Relaxed structures: Si2C3

In Si2C3, every Si atom was replaced by Ge or Sn. Each began in the structure of Si2C3, and the atoms and the lattice relaxed within its symmetry.

Ge2C3 (R3m), unstable to distortion according to a learned potential, relaxed in r2SCAN+rVV10 (VASP):
{"group": "R3m", "cell": {"a": 2.871, "c": 46.907}, "sites": [["C", "3a", 0, 0, 0.0185], ["C", "3a", 0, 0, 0.4119], ["C", "3a", 0, 0, 0.4436], ["C", "3a", 0, 0, 0.675], ["C", "3a", 0, 0, 0.7891], ["C", "3a", 0, 0, 0.8204], ["Ge", "3a", 0, 0, 0.0606], ["Ge", "3a", 0, 0, 0.1736], ["Ge", "3a", 0, 0, 0.2269], ["Ge", "3a", 0, 0, 0.6304]]}

Ge2C3 (R3m), unstable to distortion according to a learned potential, relaxed in rev-vdW-DF2 (VASP):
{"group": "R3m", "cell": {"a": 2.88, "c": 47.0}, "sites": [["C", "3a", 0, 0, 0.0181], ["C", "3a", 0, 0, 0.412], ["C", "3a", 0, 0, 0.4436], ["C", "3a", 0, 0, 0.6748], ["C", "3a", 0, 0, 0.7891], ["C", "3a", 0, 0, 0.8203], ["Ge", "3a", 0, 0, 0.0604], ["Ge", "3a", 0, 0, 0.1741], ["Ge", "3a", 0, 0, 0.2278], ["Ge", "3a", 0, 0, 0.6298]]}

Sn2C3 (R3m), unstable to distortion according to a learned potential, relaxed in r2SCAN+rVV10 (VASP):
{"group": "R3m", "cell": {"a": 3.117, "c": 50.423}, "sites": [["C", "3a", 0, 0, 0.0174], ["C", "3a", 0, 0, 0.4147], ["C", "3a", 0, 0, 0.4433], ["C", "3a", 0, 0, 0.6744], ["C", "3a", 0, 0, 0.7891], ["C", "3a", 0, 0, 0.8173], ["Sn", "3a", 0, 0, 0.0609], ["Sn", "3a", 0, 0, 0.1731], ["Sn", "3a", 0, 0, 0.231], ["Sn", "3a", 0, 0, 0.6288]]}

Sn2C3 (R3m), unstable to distortion according to a learned potential, relaxed in rev-vdW-DF2 (VASP):
{"group": "R3m", "cell": {"a": 3.116, "c": 50.771}, "sites": [["C", "3a", 0, 0, 0.183], ["C", "3a", 0, 0, 0.2109], ["C", "3a", 0, 0, 0.3258], ["C", "3a", 0, 0, 0.5567], ["C", "3a", 0, 0, 0.585], ["C", "3a", 0, 0, 0.9831], ["Sn", "3a", 0, 0, 0.3716], ["Sn", "3a", 0, 0, 0.768], ["Sn", "3a", 0, 0, 0.8265], ["Sn", "3a", 0, 0, 0.9394]]}

Ge2C3 (R3m), held on the lattice of Si2C3, relaxed in r2SCAN+rVV10 (VASP):
{"group": "R3m", "cell": {"a": 2.776, "c": 44.615}, "sites": [["C", "3a", 0, 0, 0.0151], ["C", "3a", 0, 0, 0.4116], ["C", "3a", 0, 0, 0.4445], ["C", "3a", 0, 0, 0.6716], ["C", "3a", 0, 0, 0.7901], ["C", "3a", 0, 0, 0.8227], ["Ge", "3a", 0, 0, 0.0587], ["Ge", "3a", 0, 0, 0.1777], ["Ge", "3a", 0, 0, 0.2325], ["Ge", "3a", 0, 0, 0.6255]]}

Ge2C3 (R3m), held on the lattice of Si2C3, relaxed in rev-vdW-DF2 (VASP):
{"group": "R3m", "cell": {"a": 2.784, "c": 44.517}, "sites": [["C", "3a", 0, 0, 0.0148], ["C", "3a", 0, 0, 0.4116], ["C", "3a", 0, 0, 0.4446], ["C", "3a", 0, 0, 0.6715], ["C", "3a", 0, 0, 0.7901], ["C", "3a", 0, 0, 0.8227], ["Ge", "3a", 0, 0, 0.0585], ["Ge", "3a", 0, 0, 0.1781], ["Ge", "3a", 0, 0, 0.2331], ["Ge", "3a", 0, 0, 0.6252]]}
